Relaxed structures: PtSSe

Sheets with different numbers of (100) layers were taken from layered PtSSe, stacked as in the bulk. Indices refer to the conventional cell of the ordered crystal (P21/m). On the hexagonal axes of the simpler crystal in which S and Se aren't told apart, (100) is of the type {0001}. Each sheet stands free in vacuum, and its atoms and in-plane lattice relaxed.

PtSSe (P21/m), relaxed in LDA (SIESTA):
{"group": "P2_1/m", "cell": {"a": 4.756, "b": 3.65, "c": 6.322, "beta": 90.35}, "sites": [["Pt", "2e", 0.0063, 0.25, 0.2393], ["S", "2e", 0.2571, 0.75, 0.0818], ["Se", "2e", 0.272, 0.25, 0.5873]]}

A sheet of PtSSe (P21/m), 1 layer, relaxed in LDA (SIESTA):
6
Lattice="6.2111 0 0 0 3.5799 0 0 0 15.5544" pbc="T T F"
Se 3.626 0.895 6.415
S 0.512 2.685 6.541
Pt 1.5 0.895 7.763
Pt 4.711 2.685 7.791
S 5.699 0.895 9.013
Se 2.586 2.685 9.139

A sheet of PtSSe (P21/m), 2 layers, relaxed in LDA (SIESTA):
12
Lattice="6.2617 0 0 0 3.612 0 0 0 20.328" pbc="T T F"
Se 3.657 0.903 6.396
S 0.499 2.709 6.504
Pt 1.497 0.903 7.721
Pt 4.747 2.709 7.77
S 5.746 0.903 8.965
Se 2.588 2.709 9.051
Se 3.692 0.903 11.277
S 0.535 2.709 11.363
Pt 1.534 0.903 12.558
Pt 4.783 2.709 12.607
S 5.781 0.903 13.824
Se 2.623 2.709 13.932

A sheet of PtSSe (P21/m), 3 layers, relaxed in LDA (SIESTA):
18
Lattice="6.2821 0 0 0 3.626 0 0 0 25.1015" pbc="T T F"
Se 3.668 0.907 6.404
S 0.499 2.72 6.513
Pt 1.5 0.907 7.723
Pt 4.761 2.72 7.772
S 5.762 0.907 8.962
Se 2.595 2.72 9.043
Se 3.701 0.907 11.244
S 0.523 2.72 11.316
Pt 1.523 0.907 12.519
Pt 4.796 2.72 12.582
S 5.796 0.907 13.786
Se 2.619 2.72 13.858
Se 3.725 0.907 16.058
S 0.558 2.72 16.14
Pt 1.559 0.907 17.33
Pt 4.82 2.72 17.379
S 5.821 0.907 18.589
Se 2.651 2.72 18.698
